Orthorhombic Lu2TiNbO7 from first principles

Lu2TiNbO7 was built from La3NbO7 (Cmcm) by replacing 66.7% of the La by Lu in an ordered pattern, then replacing La by Ti.

r2SCAN: meta-GGA DFT (VASP), gave the structure
HSE06: hybrid DFT (VASP), at the r2SCAN geometry
PBEsol: plane-wave DFT (VASP), relaxed for itself

Computing times, on virtual CPUs of a shared Intel Xeon server
Method | k-points | One run
r2SCAN (VASP) | 4×4×3 | 4.9 min on 16 CPUs
PBEsol (VASP) | 4×4×3 | 3 min on 12 CPUs
mBJ (VASP) | 4×4×3 | 29 min on 8 CPUs
HSE06 (VASP) | 2×2×2 | 29 min on 16 CPUs
One run is the wall time to compute the 22-atom cell from scratch, at fixed geometry with those k-points, plus any analysis of its bands, orbitals and charges, which differs between methods.

A machine-learned potential finds that this structure, once disturbed, distorts and gains at least 114 meV per atom. The spins were started parallel, and another order may lie lower.

data_Lu2TiNbO7
_symmetry_space_group_name_H-M 'Cmcm'
_symmetry_Int_Tables_number 63
_cell_length_a 10.294
_cell_length_b 7.172
_cell_length_c 7.203
_cell_angle_alpha 90
_cell_angle_beta 90
_cell_angle_gamma 90
loop_
_atom_site_label
_atom_site_fract_x
_atom_site_fract_y
_atom_site_fract_z
O1 0 0.4044 0.25
O2 0.1226 0.0209 0.25
O3 0.3681 0.1926 0.042
Nb1 0 0.5 0
Ti1 0 0 0
Lu1 0.2268 0.2885 0.25

Lu has 7 O at 2.20 to 2.48 Å; Ti has 8 O at 2.20 to 2.61 Å; Nb has 6 O at 1.93 to 1.96 Å.

Method | Band gap (eV) | Formation energy (eV/atom) | Spin moment per atom (μB) | Volume per atom (Å³)
r2SCAN | 0.65 | −3.282 | 0.09 | 12.09
HSE06 | 2.91 | n/a | 0.09 | n/a
PBEsol | 0.00 | −3.036 | 0.09 | 11.85

In r2SCAN the valence edge is mainly Ti d; the conduction edge is mainly Ti d.

At 0 K, the machine-learned potential MACE-MPA-0 finds it unstable, with imaginary vibration at the zone centre (down to 282i cm⁻¹).